Relaxed structures: Sr2CuO3

One point defect at a time was put into Sr2CuO3: O vacancy (next to 2 Cu); Sr vacancy; Sr interstitial. The perfect cell has 30 atoms. Its lattice was held, and the atoms relaxed.

A neutral O vacancy (next to 2 Cu) in Sr2CuO3 (Immm), 30-atom cell, relaxed in PBE:
{"group": "C2/m", "cell": {"a": 11.355, "b": 12.661, "c": 8.129, "beta": 130.25}, "sites": [["Cu", "2c", 0, 0, 0.5], ["Cu", "4i", 0.1025, 0.5, 0.904], ["Cu", "4i", 0.1921, 0, 0.2899], ["O", "4h", 0, 0.1586, 0.5], ["O", "4i", 0.0926, 0.5, 0.3872], ["O", "4i", 0.202, 0, 0.8004], ["O", "8j", 0.1023, 0.3423, 0.9038], ["O", "8j", 0.1853, 0.1494, 0.2786], ["Sr", "4h", 0, 0.3573, 0.5], ["Sr", "8j", 0.1019, 0.1495, 0.8957], ["Sr", "8j", 0.1983, 0.3539, 0.2989]]}

A neutral Sr vacancy in Sr2CuO3 (Immm), 30-atom cell, relaxed in PBE:
29
Lattice="-7.0913 3.974 0 -5.3185 -1.987 -6.3307 -5.3185 -1.987 6.3307" pbc="T T T"
Sr -7.212 -1.972 -4.46
Sr -10.666 1.924 -4.462
O -8.712 0.125 -4.433
O -7.097 -1.985 -1.91
Sr -12.39 -0.047 -1.923
Sr -8.928 -0.049 -1.939
O -10.661 1.959 -1.907
O -7.068 2.015 -1.907
O -10.637 -1.987 -1.762
Sr -5.318 0 -1.768
O -14.183 0 -0.071
O -7.252 0 -0.101
O -3.385 0 -0.101
Cu -14.142 -1.989 0.012
Cu -7.132 -1.985 0.012
O -17.715 0.002 0.005
O -10.651 -0.002 0.005
Cu -10.598 1.994 0.028
Cu -7.13 1.98 0.028
Cu -10.637 -1.987 0.099
O -7.243 -2.112 1.898
Sr -8.743 -0.015 1.871
Sr -12.38 0.063 1.868
O -10.492 1.901 1.917
O -7.236 2.073 1.917
O -10.637 -1.987 2.004
Sr -7.028 -1.938 4.392
O -8.859 -0.002 4.42
Sr -10.657 2.034 4.408

A neutral Sr interstitial in Sr2CuO3 (Immm), 30-atom cell, relaxed in PBE:
31
Lattice="-7.0913 3.974 0 -5.3185 -1.987 -6.3307 -5.3185 -1.987 6.3307" pbc="T T T"
Sr -6.975 -1.87 -4.621
O -8.913 0.101 -4.46
Sr -10.453 2.304 -4.422
O -7.047 -1.908 -2.204
O -10.609 -1.884 -2.102
Sr -5.255 -0.175 -1.971
Sr -8.839 -0.027 -2.021
Sr -12.357 0.059 -1.976
O -10.664 2.004 -2.032
O -7.33 2.028 -1.967
O -10.322 -3.753 -0.06
Cu -13.824 -1.89 -0.06
Cu -10.553 -1.864 -0.06
Cu -6.993 -1.922 -0.06
O -10.589 0.039 -0.06
O -6.941 -0.022 -0.06
O -14.078 0.142 -0.06
O -3.53 0.063 -0.06
Cu -8.212 1.832 -0.06
Cu -10.618 2.018 -0.06
Sr -5.785 2.104 -0.06
O -7.33 2.028 1.847
Sr -5.255 -0.175 1.851
Sr -8.839 -0.027 1.901
Sr -12.357 0.059 1.856
O -10.664 2.004 1.912
O -10.609 -1.884 1.983
O -7.047 -1.908 2.084
O -8.913 0.101 4.34
Sr -10.453 2.304 4.302
Sr -6.975 -1.87 4.501
